Relaxed structures: CaLaAgSe3

In CaLaAgSe3, one Se atom in 12 (next to 1 Ag) was replaced by S, As or Te. All runs used one cell of 24 atoms, in which the atoms and the lattice relaxed.

CaLaAgSe3 (P21/m), relaxed in LDA (CP2K):
{"group": "P2_1/m", "cell": {"a": 8.323, "b": 4.102, "c": 9.087, "beta": 101.19}, "sites": [["Ag", "2e", 0.0898, 0.75, 0.0792], ["Ca", "2e", 0.1846, 0.75, 0.7348], ["La", "2e", 0.3248, 0.25, 0.3229], ["Se", "2e", 0.0792, 0.75, 0.3656], ["Se", "2e", 0.2522, 0.25, 0.9912], ["Se", "2e", 0.4162, 0.25, 0.6598]]}

S substituting for Se (next to 1 Ag) in CaLaAgSe3 (P21/m), 1 in 12, relaxed in r2SCAN (our DFT code):
24
Lattice="0 -8.3431 0 8.5093 0 0.0937 -1.9005 4.1716 9.0772" pbc="T T T"
Se 6.37 -5.214 0.138
Se 6.371 -1.043 0.146
Ag 0.593 -5.214 0.721
Ag 0.61 -1.043 0.712
Ca 6.464 -3.157 2.543
Ca 6.464 1.071 2.543
La 2.144 -3.152 2.956
La 2.144 1.066 2.956
S 0.098 -5.214 3.228
Se 4.329 -5.214 3.179
Se 4.306 -1.043 3.168
Se 0.021 -1.043 3.307
Se 6.587 -3.135 5.851
Se 6.587 1.05 5.851
Se 2.277 -3.132 6.001
Se 2.277 1.046 6.001
La 4.43 -5.214 6.231
La 4.434 -1.043 6.204
Ca 0.164 -5.214 6.661
Ca 0.168 -1.043 6.681
Ag 5.998 -3.131 8.454
Ag 5.998 1.045 8.454
Se 0.234 -3.125 9.033
Se 0.234 1.039 9.033

S substituting for Se (next to 1 Ag) in CaLaAgSe3 (P21/m), 1 in 12, relaxed in PBEsol (our DFT code):
24
Lattice="0 -8.2353 0 8.3734 0 0.116 -1.845 4.1177 8.9391" pbc="T T T"
Se 6.265 -5.147 0.153
Se 6.268 -1.029 0.168
Ag 0.582 -5.147 0.742
Ag 0.599 -1.029 0.733
Ca 6.379 -3.119 2.503
Ca 6.379 1.06 2.503
La 2.106 -3.111 2.933
La 2.106 1.052 2.933
Se 4.266 -5.147 3.127
Se 4.243 -1.029 3.112
S 0.081 -5.147 3.201
Se 0.005 -1.029 3.286
Se 6.523 -3.094 5.761
Se 6.523 1.035 5.761
Se 2.26 -3.09 5.941
Se 2.26 1.031 5.941
La 4.388 -5.147 6.141
La 4.393 -1.029 6.113
Ca 0.169 -5.147 6.573
Ca 0.174 -1.029 6.601
Ag 5.93 -3.09 8.319
Ag 5.93 1.032 8.319
Se 0.258 -3.085 8.901
Se 0.258 1.026 8.901

S substituting for Se (next to 1 Ag) in CaLaAgSe3 (P21/m), 1 in 12, relaxed in HSE06 (our DFT code):
24
Lattice="0 -8.3563 0 8.5105 0 0.1109 -1.8824 4.1782 9.068" pbc="T T T"
Se 6.39 -5.223 0.149
Se 6.391 -1.045 0.156
Ag 0.597 -5.223 0.741
Ag 0.616 -1.045 0.732
Ca 6.479 -3.16 2.558
Ca 6.479 1.071 2.558
La 2.158 -3.158 2.961
La 2.158 1.069 2.961
S 0.131 -5.223 3.247
Se 4.334 -5.223 3.186
Se 4.311 -1.045 3.175
Se 0.043 -1.045 3.324
Se 6.582 -3.14 5.844
Se 6.582 1.051 5.844
Se 2.291 -3.136 6.003
Se 2.291 1.047 6.003
La 4.435 -5.223 6.234
La 4.439 -1.045 6.207
Ca 0.165 -5.223 6.643
Ca 0.17 -1.045 6.675
Ag 6.013 -3.136 8.443
Ag 6.013 1.047 8.443
Se 0.233 -3.13 9.03
Se 0.233 1.041 9.03

S substituting for Se (next to 1 Ag) in CaLaAgSe3 (P21/m), 1 in 12, relaxed in LDA (CP2K):
24
Lattice="0 -8.1792 0 8.2971 0 0.1004 -1.8438 4.0896 8.8715" pbc="T T T"
Se 6.182 -5.112 0.154
Se 6.187 -1.022 0.168
Ag 0.578 -5.112 0.734
Ag 0.601 -1.022 0.713
Ca 6.306 -3.096 2.47
Ca 6.306 1.051 2.47
La 2.077 -3.088 2.902
La 2.077 1.043 2.902
Se 4.225 -5.112 3.085
Se 4.205 -1.022 3.069
S 0.047 -5.112 3.184
Se -0.02 -1.022 3.259
Se 6.474 -3.072 5.701
Se 6.474 1.027 5.701
Se 2.225 -3.069 5.898
Se 2.225 1.024 5.898
La 4.345 -5.112 6.088
La 4.349 -1.022 6.061
Ca 0.163 -5.112 6.514
Ca 0.169 -1.022 6.551
Ag 5.857 -3.067 8.252
Ag 5.857 1.023 8.252
Se 0.265 -3.061 8.818
Se 0.265 1.017 8.818

As substituting for Se (next to 1 Ag) in CaLaAgSe3 (P21/m), 1 in 12, relaxed in r2SCAN (our DFT code):
24
Lattice="0 -8.3425 0 8.5917 0 0.1285 -1.8818 4.1713 9.1158" pbc="T T T"
Se 6.417 -5.214 0.118
Se 6.491 -1.043 0.163
Ag 0.673 -1.043 0.648
Ag 0.615 -5.214 0.82
Ca 6.565 -3.156 2.697
Ca 6.565 1.07 2.697
La 2.214 -3.15 2.983
La 2.214 1.065 2.983
Se 4.404 -5.214 3.234
Se 4.4 -1.043 3.192
As 0.074 -5.214 3.34
Se 0.069 -1.043 3.297
Se 6.639 -3.127 5.935
Se 6.639 1.042 5.935
Se 2.332 -3.12 6.046
Se 2.332 1.034 6.046
La 4.486 -1.043 6.23
La 4.479 -5.214 6.276
Ca 0.183 -5.214 6.435
Ca 0.174 -1.043 6.601
Ag 6.066 -3.097 8.579
Ag 6.066 1.011 8.579
Se 0.212 -3.094 9.049
Se 0.212 1.008 9.049

As substituting for Se (next to 1 Ag) in CaLaAgSe3 (P21/m), 1 in 12, relaxed in PBEsol (our DFT code):
24
Lattice="0 -8.2148 0 8.4612 0 0.1493 -1.8289 4.1074 8.9699" pbc="T T T"
Se 6.324 -5.134 0.141
Se 6.383 -1.027 0.182
Ag 0.643 -1.027 0.694
Ag 0.594 -5.134 0.837
Ca 6.466 -3.105 2.598
Ca 6.466 1.052 2.598
La 2.171 -3.098 2.964
La 2.171 1.044 2.964
Se 4.332 -1.027 3.127
Se 4.335 -5.134 3.169
As 0.044 -5.134 3.333
Se 0.035 -1.027 3.274
Se 6.592 -3.086 5.831
Se 6.592 1.032 5.831
Se 2.321 -3.07 5.986
Se 2.321 1.016 5.986
La 4.461 -1.027 6.131
La 4.45 -5.134 6.174
Ca 0.204 -5.134 6.428
Ca 0.186 -1.027 6.535
Ag 6.012 -3.054 8.409
Ag 6.012 1 8.409
Se 0.236 -3.053 8.915
Se 0.236 0.999 8.915

As substituting for Se (next to 1 Ag) in CaLaAgSe3 (P21/m), 1 in 12, relaxed in HSE06 (our DFT code):
24
Lattice="0 -8.3572 0 8.5779 0 0.1467 -1.8596 4.1786 9.1234" pbc="T T T"
Se 6.433 -5.223 0.129
Se 6.497 -1.045 0.173
Ag 0.68 -1.045 0.675
Ag 0.6 -5.223 0.842
Ca 6.566 -3.157 2.7
Ca 6.566 1.068 2.7
La 2.221 -3.159 3.004
La 2.221 1.07 3.004
Se 4.394 -1.045 3.214
Se 4.402 -5.223 3.251
Se 0.088 -1.045 3.316
As 0.081 -5.223 3.363
Se 6.63 -3.132 5.936
Se 6.63 1.043 5.936
Se 2.34 -3.126 6.064
Se 2.34 1.037 6.064
La 4.488 -1.045 6.25
La 4.483 -5.223 6.297
Ca 0.187 -5.223 6.421
Ca 0.176 -1.045 6.606
Ag 6.084 -3.108 8.568
Ag 6.084 1.019 8.568
Se 0.215 -3.089 9.08
Se 0.215 1 9.08

As substituting for Se (next to 1 Ag) in CaLaAgSe3 (P21/m), 1 in 12, relaxed in LDA (CP2K):
24
Lattice="0 -8.1593 0 8.3834 0 0.1342 -1.8269 4.0796 8.9031" pbc="T T T"
Se 6.238 -5.1 0.137
Se 6.298 -1.02 0.181
Ag 0.641 -1.02 0.675
Ag 0.587 -5.1 0.824
Ca 6.392 -3.084 2.558
Ca 6.392 1.044 2.558
La 2.135 -3.078 2.938
La 2.135 1.038 2.938
Se 4.293 -5.1 3.127
Se 4.289 -1.02 3.081
Se 0.007 -1.02 3.247
As 0.011 -5.1 3.31
Se 6.548 -3.066 5.772
Se 6.548 1.026 5.772
Se 2.288 -3.048 5.948
Se 2.288 1.009 5.948
La 4.409 -5.1 6.122
La 4.423 -1.02 6.074
Ca 0.204 -5.1 6.386
Ca 0.184 -1.02 6.494
Ag 5.938 -3.033 8.34
Ag 5.938 0.993 8.34
Se 0.246 -3.03 8.839
Se 0.246 0.99 8.839

Te substituting for Se (next to 1 Ag) in CaLaAgSe3 (P21/m), 1 in 12, relaxed in r2SCAN (our DFT code):
24
Lattice="0 -8.4051 0 8.5657 0 0.0628 -1.9485 4.2025 9.1957" pbc="T T T"
Se 6.407 -5.253 0.086
Se 6.417 -1.051 0.066
Ag 0.639 -5.253 0.735
Ag 0.606 -1.051 0.719
Ca 6.395 -3.098 2.371
Ca 6.395 0.997 2.371
La 2.203 -3.115 2.981
La 2.203 1.014 2.981
Se 4.318 -5.253 3.185
Se 4.363 -1.051 3.208
Se 0.009 -1.051 3.31
Te -0.109 -5.253 3.425
Se 6.609 -3.14 5.981
Se 6.609 1.039 5.981
Se 2.303 -3.148 6.056
Se 2.303 1.047 6.056
La 4.474 -5.253 6.246
La 4.463 -1.051 6.293
Ca 0.169 -1.051 6.75
Ca 0.191 -5.253 6.844
Ag 6.013 -3.137 8.558
Ag 6.013 1.036 8.558
Se 0.206 -3.157 9.17
Se 0.206 1.055 9.17

Te substituting for Se (next to 1 Ag) in CaLaAgSe3 (P21/m), 1 in 12, relaxed in PBEsol (our DFT code):
24
Lattice="0 -8.2944 0 8.3935 0 0.0723 -1.8983 4.1472 9.0851" pbc="T T T"
Se 6.269 -5.184 0.08
Ag 0.59 -1.037 0.741
Ag 0.607 -5.184 0.764
Ca 6.267 -3.055 2.312
Ca 6.267 0.982 2.312
La 2.135 -3.075 2.968
La 2.135 1.001 2.968
Se 4.228 -5.184 3.13
Se 4.272 -1.037 3.16
Se -0.038 -1.037 3.281
Te -0.149 -5.184 3.415
Se 6.535 -3.099 5.9
Se 6.535 1.025 5.9
Se 2.271 -3.108 6.005
Se 2.271 1.034 6.005
La 4.419 -5.184 6.154
La 4.408 -1.037 6.202
Ca 0.184 -1.037 6.738
Ca 0.201 -5.184 6.796
Ag 5.908 -3.098 8.428
Ag 5.908 1.025 8.428
Se 0.221 -3.11 9.076
Se 0.221 1.036 9.076
Se 4.377 3.11 9.134

Te substituting for Se (next to 1 Ag) in CaLaAgSe3 (P21/m), 1 in 12, relaxed in HSE06 (our DFT code):
24
Lattice="0 -8.4177 0 8.5634 0 0.0764 -1.9333 4.2089 9.1889" pbc="T T T"
Se 6.426 -5.261 0.095
Se 6.433 -1.052 0.077
Ag 0.609 -1.052 0.742
Ag 0.643 -5.261 0.752
Ca 6.41 -3.104 2.386
Ca 6.41 1 2.386
La 2.212 -3.121 2.987
La 2.212 1.017 2.987
Se 4.32 -5.261 3.19
Se 4.363 -1.052 3.213
Se 0.033 -1.052 3.33
Te -0.093 -5.261 3.441
Se 6.601 -3.145 5.967
Se 6.601 1.041 5.967
Se 2.315 -3.153 6.057
Se 2.315 1.049 6.057
La 4.478 -5.261 6.247
La 4.466 -1.052 6.297
Ca 0.169 -1.052 6.741
Ca 0.192 -5.261 6.842
Ag 6.023 -3.144 8.541
Ag 6.023 1.04 8.541
Se 0.202 -3.162 9.17
Se 0.202 1.057 9.17

Te substituting for Se (next to 1 Ag) in CaLaAgSe3 (P21/m), 1 in 12, relaxed in LDA (CP2K):
24
Lattice="0 -8.2339 0 8.2861 0 0.0492 -1.8985 4.117 9.0595" pbc="T T T"
Se 6.152 -5.146 0.057
Ag 0.604 -5.146 0.746
Ag 0.588 -1.029 0.73
Ca 6.157 -3.033 2.25
Ca 6.157 0.975 2.25
La 2.082 -3.052 2.954
La 2.082 0.994 2.954
Se 4.169 -5.146 3.106
Se 4.213 -1.029 3.139
Se -0.088 -1.029 3.255
Te -0.195 -5.146 3.398
Se 6.475 -3.075 5.88
Se 6.475 1.017 5.88
Se 2.222 -3.085 5.981
Se 2.222 1.026 5.981
La 4.363 -5.146 6.118
La 4.352 -1.029 6.166
Ca 0.203 -5.146 6.799
Ca 0.188 -1.029 6.752
Ag 5.804 -3.078 8.393
Ag 5.804 1.019 8.393
Se 0.233 -3.088 9.05
Se 0.233 1.029 9.05
Se 4.257 3.088 9.082
